Relaxed structures: Mn2B

In Mn2B, every B atom was replaced by C or P. Each began in the structure of Mn2B, and the atoms and the lattice relaxed within its symmetry.

Mn2C (I4/mcm), spin-polarized, relaxed in r2SCAN (VASP):
{"group": "I4/mcm", "cell": {"a": 5.014, "c": 4.523}, "sites": [["C", "4a", 0, 0, 0.25], ["Mn", "8h", 0.1732, 0.3268, 0.5]]}

Mn2C (I4/mcm), held on the lattice of Mn2B, spin-polarized, relaxed in r2SCAN (VASP):
{"group": "I4/mcm", "cell": {"a": 5.022, "c": 4.071}, "sites": [["C", "4a", 0, 0, 0.25], ["Mn", "8h", 0.1713, 0.3287, 0]]}

Mn2C (I4/mcm), held on the lattice of Mn2B, spin-polarized, relaxed in PBEsol (GPAW):
{"group": "I4/mcm", "cell": {"a": 5.026, "c": 4.071}, "sites": [["C", "4a", 0, 0, 0.25], ["Mn", "8h", 0.1658, 0.3342, 0]]}
